Relaxed structures: CdZnF4

In CdZnF4, every Cd atom was replaced by Mg, Cu, Hg or Pb. Each began in the structure of CdZnF4, and the atoms and the lattice relaxed within its symmetry.

CdZnF4 (Cmmm), relaxed in LDA (VASP):
{"group": "Cmmm", "cell": {"a": 6.857, "b": 6.889, "c": 3.261}, "sites": [["Cd", "2a", 0, 0, 0], ["F", "4h", 0.2142, 0, 0.5], ["F", "4i", 0, 0.3182, 0], ["Zn", "2c", 0, 0.5, 0.5]]}

MgZnF4 (Cmmm), relaxed in LDA (VASP):
{"group": "Cmmm", "cell": {"a": 6.485, "b": 6.515, "c": 3.056}, "sites": [["F", "4h", 0.193, 0, 0.5], ["F", "4i", 0, 0.299, 0], ["Mg", "2a", 0, 0, 0], ["Zn", "2c", 0, 0.5, 0.5]]}

CuZnF4 (Cmmm), spin-polarized, unstable to distortion according to a learned potential, relaxed in LDA (VASP):
{"group": "Cmmm", "cell": {"a": 6.443, "b": 6.458, "c": 3.132}, "sites": [["Cu", "2a", 0, 0, 0], ["F", "4g", 0.1989, 0.5, 0], ["F", "4j", 0, 0.1948, 0.5], ["Zn", "2c", 0, 0.5, 0.5]]}

PbZnF4 (Cmmm), relaxed in LDA (VASP):
{"group": "Cmmm", "cell": {"a": 7.28, "b": 7.312, "c": 3.357}, "sites": [["F", "4g", 0.1717, 0.5, 0], ["F", "4j", 0, 0.2347, 0.5], ["Pb", "2a", 0, 0, 0], ["Zn", "2c", 0, 0.5, 0.5]]}

PbZnF4 (Cmmm), held on the lattice of CdZnF4, relaxed in LDA (VASP):
{"group": "Cmmm", "cell": {"a": 6.857, "b": 6.889, "c": 3.261}, "sites": [["F", "4h", 0.2325, 0, 0.5], ["F", "4i", 0, 0.3283, 0], ["Pb", "2a", 0, 0, 0], ["Zn", "2c", 0, 0.5, 0.5]]}
